Computed properties of Rb3Te2Se (P3)

Rb3Te2Se was derived from RbSe (P-62m) by replacing 66.7% of the Se by Te in an ordered pattern.

VASP relaxed the cell in HSE06, with PBE PAW potentials (Se, Rb_sv, Te_GW), a 450 eV cutoff, Gaussian smearing of 0.02 eV, 25% exact exchange screened at 0.2 1/Å, and energies, forces and stresses corrected to twice the k-points along each axis by r2SCAN's change. A copy was also relaxed with r2SCAN (VASP).

Computing times, on virtual CPUs of a shared Intel Xeon server
Method | k-points | One run
HSE06 (VASP) | 2×2×3 | 5.5 min on 6 CPUs
r2SCAN (VASP) | 4×4×5 | 3.7 min on 4 CPUs
revTPSS (VASP) | 4×4×5 | 9.7 min on 2 CPUs
PBE0 (VASP) | 2×2×3 | 2 min on 12 CPUs
One run is the wall time to compute the 12-atom cell from scratch, at fixed geometry with those k-points, plus any analysis of its bands, orbitals and charges, which differs between methods. Semilocal runs correct the energies, forces and stresses of HSE06 (VASP) for a coarse k-mesh, and a single run's time leaves them out.

Spin-orbit coupling is left out of the properties listed below, though the crystal holds Te. The HSE06 k-mesh is coarse, which can put its gap about 0.05 eV off.

data_Rb3Te2Se
_symmetry_space_group_name_H-M 'P3'
_symmetry_Int_Tables_number 143
_cell_length_a 9.825
_cell_length_b 9.825
_cell_length_c 6.568
_cell_angle_alpha 90
_cell_angle_beta 90
_cell_angle_gamma 120
loop_
_atom_site_label
_atom_site_fract_x
_atom_site_fract_y
_atom_site_fract_z
Te1 0 0 0.3132
Se1 0 0 0.706
Te2 0.3333 0.6667 0.2101
Te3 0.3333 0.6667 0.785
Se2 0.6667 0.3333 0.1972
Te4 0.6667 0.3333 0.803
Rb1 0.3134 0.004 0.9979
Rb2 0.6563 0.0091 0.4973

Band gap (eV): HSE06 gives 1.37, r2SCAN gives 0.79
Formation energy (eV/atom): HSE06 gives −0.983, r2SCAN gives −1.049
Volume per atom (Å³): HSE06 gives 45.75, r2SCAN gives 45.37
Harmonic-mean electron mass (m_e): r2SCAN gives 0.269

In HSE06 the gap is indirect; the valence edge is mainly Te p. PBEsol in the program VASP disagrees on the band gap, giving 0.05 eV. vdW-DF2 typically makes a semiconductor's gap 1.0 eV too narrow. VdW-DF2 in the program VASP disagrees on the band gap, giving 0.35 eV.

At 0 K, PBEsol in the program VASP finds it unstable, with imaginary vibration at the zone centre (down to 43i cm⁻¹). The machine-learned potential SevenNet-0+D3(BJ) relaxes the crystal into a higher symmetry, or very nearly so.